Relaxed structures: In2F3

Films of In2F3 with (010) faces were cut to different thicknesses. Each has the bulk's composition, and bare surfaces. The in-plane lattice was held at the bulk's, and all atoms relaxed.

In2F3 (C2/m), relaxed in AM05 (SIESTA):
{"group": "C2/m", "cell": {"a": 15.598, "b": 4.381, "c": 5.916, "beta": 110.44}, "sites": [["F", "4i", 0.0739, 0.5, 0.2979], ["F", "4i", 0.0844, 0, 0.6424], ["F", "4i", 0.1926, 0, 0.36], ["In", "4i", 0.0396, 0, 0.2501], ["In", "4i", 0.2318, 0.5, 0.2032]]}

The (010) surface of In2F3 (C2/m), 4.3 Å film, relaxed in r2SCAN (VASP):
20
Lattice="14.0077 0.0943 0 -0.0846 5.9955 0 0 0 15.1539" pbc="T T F"
In 11.072 0.318 6.136
In 2.851 5.771 6.136
F 5.805 0.348 6.346
F 8.118 5.741 6.346
F 13.013 1.612 6.472
F 0.91 4.478 6.472
F 9.62 2.123 6.559
F 4.303 3.967 6.559
In 7.488 1.74 6.693
In 6.435 4.35 6.693
In 13.481 1.399 8.461
In 0.442 4.69 8.461
F 11.349 1.017 8.595
F 2.574 5.073 8.595
F 7.956 1.527 8.682
F 5.967 4.563 8.682
F 1.156 2.696 8.808
F 12.767 3.393 8.808
In 9.897 2.821 9.018
In 4.026 3.269 9.018

The (010) surface of In2F3 (C2/m), 4.3 Å film, relaxed in PBEsol (GPAW):
20
Lattice="14.1743 0.0312 0 -0.1119 5.8975 0 0 0 15.1539" pbc="T T F"
F 12.942 1.397 6.349
F 1.12 4.531 6.349
In 3.159 0.007 6.351
In 11.015 0.025 6.351
F 9.712 1.982 6.447
F 4.35 3.947 6.447
F 5.901 0.358 6.561
F 8.162 5.57 6.561
In 7.623 1.703 6.859
In 6.439 4.226 6.859
In 13.582 1.293 8.295
In 0.48 4.636 8.295
F 1.13 2.606 8.593
F 12.932 3.323 8.593
F 11.493 1.014 8.707
F 2.569 4.915 8.707
F 8.263 1.598 8.805
In 3.872 2.958 8.803
In 10.19 2.971 8.803
F 5.799 4.331 8.805

The (010) surface of In2F3 (C2/m), 4.3 Å film, relaxed in AM05 (SIESTA):
20
Lattice="14.6227 -0.077 0 -0.161 5.9149 0 0 0 15.1539" pbc="T T F"
In 11.228 0.209 6.004
F 13.332 1.367 6.021
F 1.13 4.471 6.021
In 3.233 5.629 6.004
F 9.917 2.112 6.738
F 4.545 3.726 6.738
F 6.093 0.287 6.816
F 8.368 5.551 6.816
In 7.835 1.658 7.188
In 6.627 4.18 7.188
In 14.019 1.184 7.966
In 0.443 4.654 7.966
F 1.137 2.632 8.338
F 13.324 3.206 8.338
F 11.937 0.73 8.416
F 2.525 5.108 8.416
F 8.522 1.475 9.133
F 5.94 4.363 9.133
In 10.625 2.633 9.15
In 3.836 3.205 9.15

The (010) surface of In2F3 (C2/m), 6.5 Å film, relaxed in r2SCAN (VASP):
30
Lattice="14.0077 0.0943 0 -0.0846 5.9955 0 0 0 17.3079" pbc="T T F"
In 11.102 0.18 6.263
F 5.822 0.367 6.264
F 8.101 5.723 6.264
In 2.821 5.91 6.263
F 9.588 2.008 6.442
F 4.335 4.081 6.442
F 12.79 1.616 6.642
In 7.497 1.741 6.565
In 6.426 4.349 6.565
F 1.133 4.474 6.642
F 11.137 1.053 8.654
F 7.562 1.42 8.654
In 13.442 1.362 8.654
F 1.186 2.625 8.654
In 3.553 2.786 8.654
In 10.37 3.304 8.654
F 12.737 3.465 8.654
In 0.481 4.728 8.654
F 6.362 4.67 8.654
F 2.786 5.036 8.654
F 12.79 1.616 10.665
In 7.497 1.741 10.743
In 6.426 4.349 10.743
F 1.133 4.474 10.665
F 9.588 2.008 10.866
F 4.335 4.081 10.866
In 11.102 0.18 11.045
F 5.822 0.367 11.044
F 8.101 5.723 11.044
In 2.821 5.91 11.045

The (010) surface of In2F3 (C2/m), 6.5 Å film, relaxed in PBEsol (GPAW):
30
Lattice="14.1743 0.0312 0 -0.1119 5.8975 0 0 0 17.3079" pbc="T T F"
F 5.9 0.343 6.247
F 8.162 5.585 6.247
In 11.159 0.103 6.327
In 2.904 5.826 6.327
F 9.677 1.984 6.425
F 4.386 3.944 6.425
F 12.908 1.471 6.641
In 7.601 1.69 6.568
In 6.461 4.239 6.568
F 1.154 4.458 6.641
F 11.235 0.979 8.654
In 13.563 1.266 8.654
F 7.678 1.374 8.654
F 1.172 2.569 8.654
In 3.549 2.674 8.654
In 10.514 3.255 8.654
F 12.89 3.36 8.654
F 6.384 4.555 8.654
In 0.499 4.663 8.654
F 2.827 4.949 8.654
F 12.908 1.471 10.667
In 7.601 1.69 10.74
In 6.461 4.239 10.74
F 1.154 4.458 10.667
F 9.677 1.984 10.883
F 4.386 3.944 10.883
In 11.159 0.103 10.98
In 2.904 5.826 10.98
F 5.9 0.343 11.061
F 8.162 5.585 11.061

The (010) surface of In2F3 (C2/m), 6.5 Å film, relaxed in AM05 (SIESTA):
30
Lattice="14.6227 -0.077 0 -0.161 5.9149 0 0 0 17.3079" pbc="T T F"
F 6.102 0.292 6.199
F 8.36 5.546 6.199
In 11.46 0.019 6.271
In 3.002 5.819 6.271
In 7.834 1.649 6.534
F 9.929 1.972 6.467
F 4.533 3.866 6.467
In 6.628 4.189 6.534
F 13.281 1.342 6.622
F 1.18 4.496 6.622
F 11.605 0.807 8.654
In 13.961 1.146 8.654
F 7.876 1.355 8.654
F 1.166 2.569 8.654
In 3.597 2.709 8.654
In 10.865 3.129 8.654
F 13.296 3.269 8.654
F 6.585 4.483 8.654
In 0.501 4.692 8.654
F 2.857 5.031 8.654
F 13.281 1.342 10.686
F 1.18 4.496 10.686
In 7.834 1.649 10.774
F 9.929 1.972 10.841
F 4.533 3.866 10.841
In 6.628 4.189 10.774
In 11.46 0.019 11.037
In 3.002 5.819 11.037
F 6.102 0.292 11.109
F 8.36 5.546 11.109

The (010) surface of In2F3 (C2/m), 8.6 Å film, relaxed in r2SCAN (VASP):
40
Lattice="14.0077 0.0943 0 -0.0846 5.9955 0 0 0 19.4618" pbc="T T F"
In 11.075 0.171 6.152
In 2.848 5.919 6.152
F 5.822 0.377 6.389
F 9.597 1.985 6.395
F 4.326 4.105 6.395
F 8.101 5.712 6.389
F 12.807 1.588 6.534
F 1.116 4.502 6.534
In 7.5 1.741 6.701
In 6.424 4.349 6.701
In 13.459 1.366 8.538
In 0.465 4.724 8.538
F 1.185 2.655 8.598
In 3.616 2.828 8.58
In 10.307 3.262 8.58
F 12.738 3.435 8.598
F 11.237 1.105 8.659
F 7.792 1.443 8.744
F 6.131 4.647 8.744
F 2.686 4.985 8.659
F 13.177 1.696 10.717
F 0.746 4.394 10.717
F 9.732 2.035 10.803
F 4.191 4.055 10.803
In 3.345 0.217 10.882
F 5.776 0.39 10.863
In 7.511 1.773 10.924
In 6.412 4.317 10.924
F 8.147 5.699 10.863
In 10.578 5.873 10.882
In 13.47 1.398 12.761
In 0.453 4.691 12.761
F 8.162 1.551 12.928
F 5.761 4.539 12.928
F 11.372 1.154 13.067
F 1.14 2.667 13.073
F 12.784 3.422 13.073
F 2.551 4.936 13.067
In 9.894 2.969 13.31
In 4.029 3.121 13.31

The (010) surface of In2F3 (C2/m), 8.6 Å film, relaxed in PBEsol (GPAW):
40
Lattice="14.1743 0.0312 0 -0.1119 5.8975 0 0 0 19.4618" pbc="T T F"
In 11.128 0.062 6.257
In 2.934 5.867 6.257
F 5.901 0.356 6.419
F 9.685 1.949 6.409
F 4.378 3.979 6.409
F 8.161 5.573 6.419
F 12.922 1.426 6.497
F 1.14 4.503 6.497
In 7.602 1.691 6.737
In 6.46 4.238 6.737
In 13.583 1.272 8.5
F 1.173 2.598 8.55
F 12.89 3.33 8.55
In 0.479 4.657 8.5
In 3.621 2.747 8.567
In 10.441 3.181 8.567
F 11.367 1.002 8.654
F 2.696 4.927 8.654
F 7.919 1.421 8.775
F 6.144 4.507 8.775
F 13.287 1.574 10.687
F 0.776 4.354 10.687
F 9.839 1.994 10.808
F 4.224 3.935 10.808
In 3.41 0.217 10.895
F 5.858 0.366 10.912
F 8.204 5.563 10.912
In 10.652 5.712 10.895
In 7.622 1.724 10.962
In 6.44 4.205 10.962
In 13.603 1.305 12.725
In 0.459 4.624 12.725
F 8.284 1.569 12.965
F 1.13 2.608 13.043
F 12.932 3.32 13.043
F 5.779 4.359 12.965
F 11.521 1.046 13.053
F 2.542 4.883 13.053
In 10.078 2.934 13.205
In 3.985 2.995 13.205

The (010) surface of In2F3 (C2/m), 8.6 Å film, relaxed in AM05 (SIESTA):
40
Lattice="14.6227 -0.077 0 -0.161 5.9149 0 0 0 19.4618" pbc="T T F"
In 11.418 0.009 6.164
In 3.044 5.829 6.164
F 9.934 1.946 6.317
F 4.528 3.892 6.317
F 6.105 0.315 6.446
F 13.297 1.335 6.449
F 1.164 4.503 6.449
F 8.356 5.523 6.446
In 7.853 1.659 6.714
In 6.609 4.179 6.714
In 13.979 1.156 8.456
In 0.483 4.682 8.456
F 11.72 0.839 8.599
F 1.161 2.6 8.585
In 3.702 2.771 8.567
In 10.76 3.067 8.567
F 13.301 3.238 8.585
F 2.742 4.999 8.599
F 8.321 1.525 8.771
F 6.14 4.313 8.771
F 13.532 1.317 10.691
F 0.929 4.521 10.691
In 3.529 0.148 10.895
F 6.07 0.319 10.877
F 10.134 2.003 10.863
F 4.328 3.835 10.863
F 8.392 5.519 10.877
In 10.933 5.69 10.895
In 7.875 1.686 11.006
In 6.587 4.152 11.006
In 14.001 1.183 12.748
In 0.461 4.655 12.748
F 8.556 1.507 13.013
F 1.126 2.604 13.016
F 13.336 3.234 13.016
F 5.906 4.331 13.013
F 11.92 0.896 13.144
F 2.542 4.942 13.144
In 10.436 2.833 13.297
In 4.026 3.005 13.297
